Relaxed structures: In3P2Sb

In In3P2Sb, one In atom in 18 (site 6 of 6) was replaced by Zn, Cd or Pb. All runs used one cell of 36 atoms, in which the atoms and the lattice relaxed.

In3P2Sb (Cm), relaxed in r2SCAN+SOC:
{"group": "Cm", "cell": {"a": 14.38, "b": 4.32, "c": 12.265, "beta": 115.25}, "sites": [["In", "2a", 0.011, 0, 0.9999], ["In", "2a", 0.1592, 0.5, 0.8359], ["In", "2a", 0.1621, 0.5, 0.3338], ["In", "2a", 0.3318, 0, 0.1867], ["In", "2a", 0.3457, 0, 0.6604], ["In", "2a", 0.4897, 0.5, 0.4852], ["P", "2a", 0.1647, 0, 0.2146], ["P", "2a", 0.3328, 0.5, 0.5343], ["P", "2a", 0.4996, 0, 0.3761], ["P", "2a", 0.4997, 0, 0.8748], ["Sb", "2a", 0.167, 0, 0.6999], ["Sb", "2a", 0.3367, 0.5, 0.0485]]}

In3P2Sb (Cm), relaxed in HSE06:
{"group": "Cm", "cell": {"a": 14.351, "b": 4.322, "c": 12.222, "beta": 115.29}, "sites": [["In", "2a", 0.0102, 0, 0.9998], ["In", "2a", 0.1595, 0.5, 0.8353], ["In", "2a", 0.1619, 0.5, 0.3337], ["In", "2a", 0.3321, 0, 0.1857], ["In", "2a", 0.3451, 0, 0.6606], ["In", "2a", 0.4902, 0.5, 0.4853], ["P", "2a", 0.1649, 0, 0.2145], ["P", "2a", 0.3331, 0.5, 0.5345], ["P", "2a", 0.4997, 0, 0.3763], ["P", "2a", 0.5, 0, 0.8749], ["Sb", "2a", 0.167, 0, 0.7005], ["Sb", "2a", 0.3365, 0.5, 0.0489]]}

Zn substituting for In (site 6 of 6) in In3P2Sb (Cm), 1 in 18, relaxed in r2SCAN:
36
Lattice="-7.181 -6.3585 0.0265 -7.181 6.3585 0.0265 5.2633 0 -11.1405" pbc="T T T"
Sb 2.588 0 -10.756
Sb -4.496 -2.127 -10.59
Sb -4.496 2.127 -10.59
In 1.885 -2.075 -9.051
In 1.885 2.075 -9.051
In -5.339 0 -9.021
P -0.665 -2.119 -8.752
P -0.665 2.119 -8.752
P -7.879 0 -8.728
In -1.342 -4.235 -7.397
In -1.351 0 -7.407
In -1.342 4.235 -7.397
P -3.889 -4.235 -6.921
P -3.906 0 -6.938
P -3.889 4.235 -6.921
In -4.603 -2.117 -5.66
In 2.567 0 -5.717
In -4.603 2.117 -5.66
P -7.129 -2.124 -5.152
P 0.055 0 -5.189
P -7.129 2.124 -5.152
In -7.658 -4.243 -3.739
In -7.575 0 -3.717
In -7.658 4.243 -3.739
Sb -3.234 -1.949 -3.251
Sb -10.357 0 -3.292
Sb -3.234 1.949 -3.251
In -4.033 -4.188 -1.812
In -4.033 4.188 -1.812
Zn -4.125 0 -1.741
P -6.523 -4.239 -1.383
P -6.415 0 -1.397
P -6.523 4.239 -1.383
In -6.997 -2.091 -0.001
In -14.258 0 0.047
In -6.997 2.091 -0.001

Zn substituting for In (site 6 of 6) in In3P2Sb (Cm), 1 in 18, relaxed in PBEsol:
36
Lattice="-7.16 -6.3346 0.0294 -7.16 6.3346 0.0294 5.2527 0 -11.069" pbc="T T T"
Sb 2.591 0 -10.697
Sb -4.474 -2.118 -10.518
Sb -4.474 2.118 -10.518
In 1.874 -2.066 -8.993
In -5.331 0 -8.956
In 1.874 2.066 -8.993
P -0.662 -2.11 -8.691
P -7.857 0 -8.664
P -0.662 2.11 -8.691
In -1.343 0 -7.356
In -1.331 -4.218 -7.347
In -1.331 4.218 -7.347
P -3.869 -4.219 -6.872
P -3.888 0 -6.885
P -3.869 4.219 -6.872
In 2.555 0 -5.685
In -4.592 -2.111 -5.623
In -4.592 2.111 -5.623
P 0.057 0 -5.154
P -7.104 -2.116 -5.114
P -7.104 2.116 -5.114
In -7.627 -4.227 -3.713
In -7.545 0 -3.693
In -7.627 4.227 -3.713
Sb -10.318 0 -3.266
Sb -3.215 -1.93 -3.219
Sb -3.215 1.93 -3.219
In -4.028 -4.171 -1.806
In -4.028 4.171 -1.806
Zn -4.132 0 -1.73
P -6.505 -4.223 -1.37
P -6.403 0 -1.381
P -6.505 4.223 -1.37
In -6.972 -2.086 0.004
In -6.972 2.086 0.004
In -14.207 0 0.05

Zn substituting for In (site 6 of 6) in In3P2Sb (Cm), 1 in 18, relaxed in HSE06:
36
Lattice="-7.1835 -6.3804 0.0243 -7.1835 6.3804 0.0243 5.2619 0 -11.081" pbc="T T T"
Sb 2.597 0 -10.693
Sb -4.504 -2.136 -10.532
Sb -4.504 2.136 -10.532
In 1.879 -2.083 -9.012
In -5.341 0 -8.983
In 1.879 2.083 -9.012
P -0.669 -2.125 -8.702
P -7.88 0 -8.68
P -0.669 2.125 -8.702
In -1.341 -4.25 -7.36
In -1.352 0 -7.367
In -1.341 4.25 -7.36
P -3.891 -4.251 -6.887
P -3.908 0 -6.899
P -3.891 4.251 -6.887
In 2.564 0 -5.69
In -4.606 -2.126 -5.636
In -4.606 2.126 -5.636
P 0.056 0 -5.157
P -7.129 -2.131 -5.124
P -7.129 2.131 -5.124
In -7.658 -4.256 -3.722
In -7.585 0 -3.703
In -7.658 4.256 -3.722
Sb -10.363 0 -3.276
Sb -3.227 -1.964 -3.236
Sb -3.227 1.964 -3.236
In -4.035 -4.203 -1.813
In -4.035 4.203 -1.813
Zn -4.138 0 -1.742
P -6.521 -4.252 -1.373
P -6.44 0 -1.383
P -6.521 4.252 -1.373
In -7.009 -2.102 0
In -14.258 0 0.041
In -7.009 2.102 0

Cd substituting for In (site 6 of 6) in In3P2Sb (Cm), 1 in 18, relaxed in r2SCAN:
36
Lattice="-7.2148 -6.3772 0.0264 -7.2148 6.3772 0.0264 5.2877 0 -11.1872" pbc="T T T"
In -8.994 0 -11.126
Sb 2.678 0 -10.7
Sb -4.546 -2.152 -10.613
Sb -4.546 2.152 -10.613
In 1.879 -2.08 -9.069
In -5.344 0 -9.062
In 1.879 2.08 -9.069
P -0.678 -2.122 -8.785
P -7.888 0 -8.752
P -0.678 2.122 -8.785
In -1.345 -4.249 -7.431
In -1.358 0 -7.436
In -1.345 4.249 -7.431
P -3.903 -4.253 -6.954
P -3.912 0 -6.973
P -3.903 4.253 -6.954
In -4.621 -2.125 -5.718
In 2.577 0 -5.748
In -4.621 2.125 -5.718
P -7.144 -2.118 -5.185
P 0.063 0 -5.217
P -7.144 2.118 -5.185
In -7.647 -4.245 -3.77
In -7.647 4.245 -3.77
In -7.652 0 -3.749
Sb -3.196 -2.052 -3.345
Sb -10.437 0 -3.307
Sb -3.196 2.052 -3.345
In -4.053 -4.201 -1.803
In -4.053 4.201 -1.803
Cd -4.156 0 -1.748
P -6.55 -4.247 -1.386
P -6.621 0 -1.374
P -6.55 4.247 -1.386
In -7.076 -2.117 0.021
In -7.076 2.117 0.021

Cd substituting for In (site 6 of 6) in In3P2Sb (Cm), 1 in 18, relaxed in PBEsol:
36
Lattice="-7.1934 -6.3517 0.0304 -7.1934 6.3517 0.0304 5.2786 0 -11.1139" pbc="T T T"
In -8.949 0 -11.05
Sb 2.683 0 -10.638
Sb -4.521 -2.143 -10.537
Sb -4.521 2.143 -10.537
In 1.867 -2.072 -9.009
In -5.335 0 -8.993
In 1.867 2.072 -9.009
P -0.674 -2.112 -8.723
P -7.864 0 -8.686
P -0.674 2.112 -8.723
In -1.335 -4.231 -7.379
In -1.35 0 -7.383
In -1.335 4.231 -7.379
P -3.883 -4.235 -6.903
P -3.894 0 -6.917
P -3.883 4.235 -6.903
In -4.611 -2.117 -5.677
In 2.566 0 -5.716
In -4.611 2.117 -5.677
P 0.065 0 -5.182
P -7.12 -2.11 -5.145
P -7.12 2.11 -5.145
In -7.614 -4.228 -3.742
In -7.621 0 -3.724
In -7.614 4.228 -3.742
Sb -3.176 -2.033 -3.31
Sb -10.396 0 -3.279
Sb -3.176 2.033 -3.31
In -4.046 -4.184 -1.794
In -4.046 4.184 -1.794
Cd -4.161 0 -1.735
P -6.531 -4.23 -1.373
P -6.6 0 -1.359
P -6.531 4.23 -1.373
In -7.049 -2.111 0.025
In -7.049 2.111 0.025

Cd substituting for In (site 6 of 6) in In3P2Sb (Cm), 1 in 18, relaxed in HSE06:
36
Lattice="-7.2163 -6.397 0.0254 -7.2163 6.397 0.0254 5.2876 0 -11.1247" pbc="T T T"
In -8.996 0 -11.07
Sb -4.549 -2.156 -10.553
Sb 2.685 0 -10.629
Sb -4.549 2.156 -10.553
In 1.874 -2.093 -9.028
In -5.347 0 -9.019
In 1.874 2.093 -9.028
P -0.68 -2.128 -8.733
P -7.889 0 -8.701
P -0.68 2.128 -8.733
In -1.345 -4.262 -7.392
In -1.358 0 -7.395
In -1.345 4.262 -7.392
P -3.904 -4.265 -6.915
P -3.913 0 -6.931
P -3.904 4.265 -6.915
In -4.625 -2.131 -5.687
In 2.574 0 -5.721
In -4.625 2.131 -5.687
P -7.144 -2.125 -5.154
P 0.064 0 -5.184
P -7.144 2.125 -5.154
In -7.649 -4.257 -3.75
In -7.649 4.257 -3.75
In -7.657 0 -3.731
Sb -3.192 -2.06 -3.322
Sb -10.438 0 -3.292
Sb -3.192 2.06 -3.322
In -4.054 -4.217 -1.804
In -4.054 4.217 -1.804
Cd -4.16 0 -1.74
P -6.548 -4.259 -1.376
P -6.624 0 -1.362
P -6.548 4.259 -1.376
In -7.083 -2.124 0.02
In -7.083 2.124 0.02

Pb substituting for In (site 6 of 6) in In3P2Sb (Cm), 1 in 18, relaxed in r2SCAN:
36
Lattice="-7.2034 -6.5156 -0.0105 -7.2034 6.5156 -0.0105 5.2227 0 -11.1329" pbc="T T T"
In -8.986 0 -11.152
In -1.829 -2.187 -11.13
In -1.829 2.187 -11.13
Sb -4.595 -2.173 -10.601
Sb -4.595 2.173 -10.601
Sb 2.67 0 -10.489
In -5.391 -4.318 -9.053
In -5.37 0 -9.073
In -5.391 4.318 -9.053
P -7.926 0 -8.751
P -0.741 -2.171 -8.745
P -0.741 2.171 -8.745
In -1.394 -4.345 -7.425
In -1.387 0 -7.421
In -1.394 4.345 -7.425
P -3.956 -4.344 -6.954
P -3.945 0 -6.964
P -3.956 4.344 -6.954
In -4.678 -2.163 -5.772
In -4.678 2.163 -5.772
In 2.543 0 -5.737
P -7.187 -2.172 -5.205
P 0.025 0 -5.195
P -7.187 2.172 -5.205
In -7.617 -4.349 -3.801
In -7.661 0 -3.816
In -7.617 4.349 -3.801
Sb -3.211 -2.25 -3.404
Sb -10.443 0 -3.365
Sb -3.211 2.25 -3.404
In -4.052 -4.362 -1.822
Pb -4.019 0 -1.829
In -4.052 4.362 -1.822
P -6.557 -4.343 -1.404
P -6.649 0 -1.392
P -6.557 4.343 -1.404

Pb substituting for In (site 6 of 6) in In3P2Sb (Cm), 1 in 18, relaxed in PBEsol:
36
Lattice="-7.1548 -6.4849 -0.016 -7.1548 6.4849 -0.016 5.1787 0 -11.0775" pbc="T T T"
In -1.806 -2.176 -11.079
In -8.932 0 -11.106
In -1.806 2.176 -11.079
Sb -4.562 -2.158 -10.559
Sb -4.562 2.158 -10.559
Sb 2.635 0 -10.443
In -5.362 -4.29 -9.016
In -5.344 0 -9.033
In -5.362 4.29 -9.016
P -0.746 -2.162 -8.701
P -7.887 0 -8.716
P -0.746 2.162 -8.701
In -1.392 -4.326 -7.392
In -1.38 0 -7.387
In -1.392 4.326 -7.392
P -3.938 -4.325 -6.924
P -3.926 0 -6.933
P -3.938 4.325 -6.924
In -4.658 -2.152 -5.754
In -4.658 2.152 -5.754
In 2.519 0 -5.709
P -7.154 -2.164 -5.185
P 0.013 0 -5.169
P -7.154 2.164 -5.185
In -7.564 -4.33 -3.787
In -7.596 0 -3.805
In -7.564 4.33 -3.787
Sb -3.197 -2.249 -3.394
Sb -10.367 0 -3.362
Sb -3.197 2.249 -3.394
In -4.028 -4.349 -1.811
Pb -3.984 0 -1.835
In -4.028 4.349 -1.811
P -6.522 -4.324 -1.4
P -6.593 0 -1.393
P -6.522 4.324 -1.4

Pb substituting for In (site 6 of 6) in In3P2Sb (Cm), 1 in 18, relaxed in r2SCAN+SOC:
36
Lattice="-7.1982 -6.5124 -0.0121 -7.1982 6.5124 -0.0121 5.2163 0 -11.1296" pbc="T T T"
In -8.983 0 -11.151
In -1.825 -2.185 -11.128
In -1.825 2.185 -11.128
Sb -4.592 -2.172 -10.602
Sb -4.592 2.172 -10.602
Sb 2.661 0 -10.492
In -5.389 -4.315 -9.054
In -5.368 0 -9.074
In -5.389 4.315 -9.054
P -7.923 0 -8.751
P -0.743 -2.17 -8.743
P -0.743 2.17 -8.743
In -1.394 -4.343 -7.423
In -1.386 0 -7.419
In -1.394 4.343 -7.423
P -3.956 -4.342 -6.954
P -3.945 0 -6.964
P -3.956 4.342 -6.954
In -4.677 -2.161 -5.773
In -4.677 2.161 -5.773
In 2.54 0 -5.735
P -7.185 -2.171 -5.204
P 0.022 0 -5.193
P -7.185 2.171 -5.204
In -7.612 -4.347 -3.8
In -7.653 0 -3.816
In -7.612 4.347 -3.8
Sb -3.212 -2.247 -3.403
Sb -10.435 0 -3.367
Sb -3.212 2.247 -3.403
In -4.049 -4.36 -1.822
Pb -4.015 0 -1.833
In -4.049 4.36 -1.822
P -6.553 -4.341 -1.405
P -6.64 0 -1.394
P -6.553 4.341 -1.405

Pb substituting for In (site 6 of 6) in In3P2Sb (Cm), 1 in 18, relaxed in HSE06:
36
Lattice="-7.206 -6.5005 -0.0022 -7.206 6.5005 -0.0022 5.2374 0 -11.1187" pbc="T T T"
In -1.827 -2.182 -11.108
In -1.827 2.182 -11.108
Sb -4.589 -2.169 -10.576
Sb -4.589 2.169 -10.576
Sb 2.69 0 -10.488
In 1.821 -2.186 -9.034
In -5.362 0 -9.047
In 1.821 2.186 -9.034
P -0.73 -2.166 -8.732
P -7.915 0 -8.727
P -0.73 2.166 -8.732
In -1.382 -4.336 -7.412
In -1.378 0 -7.408
In -1.382 4.336 -7.412
P -3.947 -4.332 -6.939
P -3.936 0 -6.944
P -3.947 4.332 -6.939
In -4.671 -2.157 -5.749
In 2.545 0 -5.731
In -4.671 2.157 -5.749
P -7.178 -2.161 -5.185
P 0.031 0 -5.183
P -7.178 2.161 -5.185
In -7.614 -4.336 -3.787
In -7.672 0 -3.795
In -7.614 4.336 -3.787
Sb -3.2 -2.24 -3.387
Sb -3.2 2.24 -3.387
Sb -10.449 0 -3.345
In -4.056 -4.349 -1.815
Pb -4.028 0 -1.824
In -4.056 4.349 -1.815
P -6.557 -4.331 -1.394
P -6.645 0 -1.382
P -6.557 4.331 -1.394
In -14.207 0 -0.005
